Crystal record: SrHg2InSb (C2/m)

SrHg2InSb was built from SrHg2InBi (C2/m; itself made from SrHg2Sn2 by substitution) by replacing Bi by Sb.

Method
VASP relaxed the cell in r2SCAN, with PBE PAW potentials (Sr_sv, In_d, Sb, Hg), a 450 eV cutoff, Gaussian smearing of 0.1 eV. That geometry also served for the hybrid HSE06 (VASP). A copy was also relaxed with PBEsol (Quantum ESPRESSO) and the machine-learned potential PET-OMAD-S.

Computing times, on virtual CPUs of a shared AMD EPYC server
Method | k-points | One run
r2SCAN (VASP) | 7×7×4 | not given
r2SCAN (GPAW) | 7×7×4 | 15 min on 8 CPUs
PBEsol (Quantum ESPRESSO) | 7×7×4 | not given
r2SCAN+rVV10 (VASP) | 7×7×4 | not given
rMGGAC (VASP) | 7×7×4 | not given
HSE06 (VASP) | 6×6×4 | not given
PET-OMAD-S | n/a | under 1 s on 1 CPU
One run is the wall time to compute the 10-atom cell from scratch, at fixed geometry with those k-points, plus any analysis of its bands, orbitals and charges, which differs between methods. HSE06 (VASP) takes its exact exchange from every second k-point along each axis.

HSE06 tends to make a metal's bands too wide and its moments too large, so a GGA is often nearer to measurement. The density of states is a broadened average over interpolated bands, and can be 20% or more from the value at the Fermi level itself. The k-mesh alone can make changes of about 3% in the density of states, so its trend here is hardly resolved.

Structure
The crystal is monoclinic (C2/m). Its primitive cell in extended XYZ format, in Å:
10
Lattice="4.1078 4.7331 -2.5442 4.1078 4.7331 2.5442 3.5786 -9.4663 0" pbc="T T T"
Sr 4.018 -5.157 0
Sr 7.776 5.157 0
In 5.61 -1.41 0
In 6.184 1.41 0
Hg 2.556 -2.13 0
Hg 9.239 2.13 0
Hg 3.707 2.811 0
Hg 8.088 -2.811 0
Sb 1.317 0.583 0
Sb 10.477 -0.583 0

Properties
Formation energy (eV/atom): r2SCAN gives −0.446, PBEsol gives −0.414, PET-OMAD-S gives −0.412
Volume per atom (Å³): r2SCAN gives 28.41, PBEsol gives 27.12, PET-OMAD-S gives 27.21
Bulk modulus (GPa): PET-OMAD-S gives 43
Density of states within 0.4 eV of E_F (states/eV per atom): r2SCAN gives 0.25, HSE06 gives 0.19, PBEsol gives 0.30

It has no band gap in r2SCAN. It has none in HSE06 either.

Stability
At 0 K, PET-OMAD-S finds no imaginary vibration in a supercell of 40 atoms.